Orthorhombic TaCr2MoN4 from first principles

This crystal was derived from NbW2MoN4 (Pmm2; itself made from WN by substitution) by replacing W by Cr, then replacing Nb by Ta.

Structure relaxed by PBEsol in the program VASP. Relaxed separately: the machine-learned potential SevenNet-0.

Computing times, on virtual CPUs of a shared server
Method | k-points | One run
PBEsol (VASP) | 14×7×8 | 1.8 min on 2 CPUs
r2SCAN (VASP) | 14×7×8 | 5.7 min on 2 CPUs
SevenNet-0 | n/a | under 1 s on 1 CPU
One run is the wall time to compute the 8-atom cell from scratch, at fixed geometry with those k-points, plus any analysis of its bands, orbitals and charges, which differs between methods.

The properties listed below are for a state with no moment on Cr. The density of states is a broadened average over interpolated bands, and can be 20% or more from the value at the Fermi level itself.

Property | PBEsol | SevenNet-0
Formation energy (eV/atom) | −0.777 | −0.507
Volume per atom (Å³) | 9.13 | 9.93
Density of states at E_F (states/eV per atom) | 0.48 | n/a

It has no band gap in PBEsol, and the states at the Fermi level are mainly Cr d. Local-orbital PBEsol in the program SIESTA disagrees on the formation energy, giving −0.986 eV/atom.

At 0 K, SevenNet-0 finds it unstable against strain.

The crystal is orthorhombic, Pmm2 (No. 25), with a = 2.785 Å, b = 5.457 Å, c = 4.807 Å. Its sites are N 2h (1/2, 0.249, 0.845), 2g (0, 0.247, 0.324); Ta 1d (1/2, 1/2, 0.503); Mo 1c (1/2, 0, 0.505); Cr 1a (0, 0, 0.993), 1b (0, 1/2, 0.994).